Relaxed structures: MgPbSSe

In MgPbSSe, every Mg atom was replaced by Be, Zn or Cd. Each began in the structure of MgPbSSe, and the atoms and the lattice relaxed within its symmetry.

BePbSSe (R3m), relaxed in PBEsol (VASP):
{"group": "R3m", "cell": {"a": 3.621, "c": 25.572}, "sites": [["Be", "3a", 0, 0, 0.7844], ["Pb", "3a", 0, 0, 0.2621], ["S", "3a", 0, 0, 0.4564], ["Se", "3a", 0, 0, 0.9971]]}

ZnPbSSe (R3m), unstable to distortion according to a learned potential, relaxed in PBEsol (VASP):
{"group": "R3m", "cell": {"a": 3.887, "c": 20.114}, "sites": [["Pb", "3a", 0, 0, 0.2512], ["S", "3a", 0, 0, 0.478], ["Se", "3a", 0, 0, 0.0091], ["Zn", "3a", 0, 0, 0.7617]]}
